Relaxed structures: HfZrGe2O8

In HfZrGe2O8, one Ge atom in 4 (site 2 of 2) was replaced by Ga, Sb or Bi. All runs used one cell of 24 atoms, in which the atoms and the lattice relaxed.

Ga substituting for Ge (site 2 of 2) in HfZrGe2O8 (I-4), 1 in 4, spin-polarized, relaxed in PBEsol (VASP):
24
Lattice="-2.44 2.4405 -5.2339 2.44 -2.4405 -5.2339 -4.8802 -4.8813 0" pbc="T T T"
O -3.501 -3.299 -8.761
O -1.306 -1.606 -8.726
Ge 0 -2.441 -7.84
Zr -2.44 0 -7.82
O -0.842 -3.75 -6.969
O 0.842 -1.131 -6.969
O -5.734 -3.818 -6.946
O -4.026 -1.063 -6.946
O -3.296 -3.753 -6.105
O -1.577 -1.171 -6.096
Ge -2.454 -7.293 -5.234
Ge -2.426 -2.469 -5.234
Hf -4.861 -0.02 -5.234
Hf -0.019 0.02 -5.234
O -6.051 -3.289 -4.373
O -1.124 -3.307 -4.364
O -3.709 -1.592 -4.373
O 1.124 -1.574 -4.364
O -3.82 -4.023 -3.528
O -1.134 -0.834 -3.492
Ga -2.44 -4.881 -2.625
Zr -4.88 -2.441 -2.648
O -4.024 -3.569 -0.871
O -0.863 -1.27 -0.862

Sb substituting for Ge (site 2 of 2) in HfZrGe2O8 (I-4), 1 in 4, spin-polarized, relaxed in PBEsol (VASP):
24
Lattice="-2.4534 2.4692 -5.2501 2.4534 -2.4692 -5.2501 -4.9507 -4.9822 0" pbc="T T T"
O -3.466 -3.405 -8.844
O -1.327 -1.627 -8.738
Zr -2.464 -0.011 -7.862
Sb -4.94 -2.502 -7.834
Ge -0.011 -2.48 -7.836
O -0.89 -3.808 -6.993
O 0.868 -1.153 -6.993
O -5.866 -4.048 -6.933
O -4.014 -0.956 -6.933
O -3.424 -3.776 -6.167
O -1.58 -1.254 -6.102
Ge -2.492 -7.409 -5.262
Ge -2.481 -2.534 -5.262
Hf -4.862 0.004 -5.237
Hf -0.067 -0.026 -5.237
O -6.133 -3.378 -4.402
O -3.746 -1.626 -4.402
O -1.224 -3.426 -4.349
O 1.202 -1.534 -4.349
O -3.96 -4.068 -3.594
O -1.149 -0.864 -3.488
Zr -4.94 -2.502 -2.663
O -4.002 -3.697 -0.917
O -0.895 -1.237 -0.852

Bi substituting for Ge (site 2 of 2) in HfZrGe2O8 (I-4), 1 in 4, spin-polarized, relaxed in PBEsol (VASP):
24
Lattice="-2.4704 2.4867 -5.2725 2.4704 -2.4867 -5.2725 -4.9781 -5.0105 0" pbc="T T T"
O -3.421 -3.458 -8.926
O -1.337 -1.635 -8.766
Bi -4.969 -2.515 -7.877
Ge -0.009 -2.496 -7.861
Zr -2.48 -0.009 -7.899
O -0.891 -3.837 -7.03
O 0.873 -1.155 -7.03
O -4.001 -0.906 -6.924
O -0.959 0.887 -6.924
O -3.447 -3.799 -6.198
O -1.571 -1.303 -6.122
Ge -2.499 -7.44 -5.285
Ge -2.498 -2.563 -5.285
Hf -4.869 0.021 -5.255
Hf -0.091 -0.039 -5.255
O -1.242 -3.462 -4.364
O -6.197 -3.404 -4.424
O -3.741 -1.625 -4.424
O 1.223 -1.53 -4.364
O -4.046 -4.057 -3.654
O -1.152 -0.87 -3.494
Zr -4.969 -2.515 -2.678
O -4.02 -3.717 -0.926
O -0.918 -1.203 -0.849
